Crystal record: SnGeSSe (Pmmn)

The starting structure is that of GeSe (Fm-3m), with 1/2 of the Se replaced by S and 1/2 of the Ge replaced by Sn in one ordered arrangement.

Method
The geometry is from PBEsol (our DFT code, 420 eV cutoff) under symmetry constraints. Values from LDA (VASP) and BEEF-vdW (VASP) follow a separate relaxation.

Computing times, on virtual CPUs of a shared AMD EPYC server
Method | k-points | One run
PBEsol (our DFT code) | 7×5×4 | 33 s on 1 CPU
LDA (VASP) | 7×5×4 | not given
BEEF-vdW (VASP) | 7×5×4 | not given
One run is the wall time to compute the 8-atom cell from scratch, at fixed geometry with those k-points, plus any analysis of its bands, orbitals and charges, which differs between methods.

The formation energy's elemental references include the S8 molecule. BEEF-vdW is a GGA with nonlocal correlation for dispersion forces, fitted with surface chemistry in mind. BEEF-vdW typically makes a semiconductor's gap 0.9 eV too narrow.

Properties
Property | PBEsol | LDA | BEEF-vdW
Band gap (eV) | 0.00 | 0.00 | 0.47
Formation energy (eV/atom) | −0.346 | −0.386 | −0.350
Volume per atom (Å³) | 22.60 | 22.15 | 26.33
Harmonic-mean hole mass (m_e) | n/a | n/a | 0.20
Highest TO phonon at Γ (cm⁻¹) | 183 | n/a | n/a

It has no band gap in PBEsol. r2SCAN in the program GPAW has no result, as it relaxes the crystal to another structure. The hybrid HSE06 in our DFT code has no result, as it relaxes the crystal to another structure.

Stability
The polar vibrations of monochalcogenides of Ge, Sn or Pb are sensitive to the pseudopotential, the basis and, with a narrow gap or none, the k-mesh. Under one functional, two programs can differ on them by tens of cm⁻¹, and even on whether the cell is stable, so a difference between methods needn't come from the functional. At 0 K, PBEsol finds it unstable, with imaginary vibration at the zone centre (down to 60i cm⁻¹).

Structure
The crystal is orthorhombic (Pmmn). Its primitive cell in JSON:
{"lattice_angstrom": [[3.9836, 0.0, 0.0], [0.0, 5.6528, 0.0], [0.0, 0.0, 8.0296]], "species": ["S", "S", "Ge", "Ge", "Se", "Se", "Sn", "Sn"], "fractional": [[0.0, 0.5, 0.8573], [0.5, 0.0, 0.1427], [0.0, 0.0, 0.365], [0.5, 0.5, 0.635], [0.0, 0.5, 0.3862], [0.5, 0.0, 0.6138], [0.0, 0.0, 0.8751], [0.5, 0.5, 0.1249]]}